Relaxed structures: InNbO4

In InNbO4, every In atom was replaced by Al, Sc or Ga. Each began in the structure of InNbO4, and the atoms and the lattice relaxed within its symmetry.

InNbO4 (P2/c), relaxed in LDA (GPAW):
{"group": "P2/c", "cell": {"a": 4.797, "b": 5.717, "c": 5.076, "beta": 90.91}, "sites": [["In", "2e", 0, 0.1826, 0.75], ["Nb", "2f", 0.5, 0.3205, 0.25], ["O", "4g", 0.2409, 0.1179, 0.0991], ["O", "4g", 0.2851, 0.3986, 0.5613]]}

AlNbO4 (P2/c), relaxed in LDA (GPAW):
{"group": "P2/c", "cell": {"a": 4.501, "b": 5.388, "c": 4.814, "beta": 91.93}, "sites": [["Al", "2e", 0, 0.1589, 0.75], ["Nb", "2f", 0.5, 0.3101, 0.25], ["O", "4g", 0.2243, 0.1103, 0.4289], ["O", "4g", 0.2674, 0.3839, 0.9149]]}

GaNbO4 (P2/c), relaxed in LDA (GPAW):
{"group": "P2/c", "cell": {"a": 4.579, "b": 5.531, "c": 4.915, "beta": 90.85}, "sites": [["Ga", "2e", 0, 0.1654, 0.75], ["Nb", "2f", 0.5, 0.3163, 0.25], ["O", "4g", 0.2315, 0.1137, 0.4185], ["O", "4g", 0.2737, 0.3892, 0.9228]]}

ScNbO4 (P2/c), held on the lattice of InNbO4, relaxed in r2SCAN (VASP):
{"group": "P2/c", "cell": {"a": 4.863, "b": 5.803, "c": 5.158, "beta": 91.02}, "sites": [["Nb", "2f", 0.5, 0.3197, 0.25], ["O", "4g", 0.236, 0.1203, 0.0959], ["O", "4g", 0.2846, 0.3904, 0.564], ["Sc", "2e", 0, 0.1793, 0.75]]}

ScNbO4 (P2/c), held on the lattice of InNbO4, relaxed in PBEsol (VASP):
{"group": "P2/c", "cell": {"a": 4.851, "b": 5.797, "c": 5.145, "beta": 91.01}, "sites": [["Nb", "2f", 0.5, 0.3211, 0.25], ["O", "4g", 0.2348, 0.1212, 0.0961], ["O", "4g", 0.2853, 0.3896, 0.5657], ["Sc", "2e", 0, 0.1782, 0.75]]}

ScNbO4 (P2/c), held on the lattice of InNbO4, relaxed in LDA (GPAW):
{"group": "P2/c", "cell": {"a": 4.797, "b": 5.717, "c": 5.077, "beta": 90.92}, "sites": [["Nb", "2f", 0.5, 0.3184, 0.25], ["O", "4g", 0.2354, 0.1198, 0.0957], ["O", "4g", 0.2845, 0.39, 0.565], ["Sc", "2e", 0, 0.1796, 0.75]]}
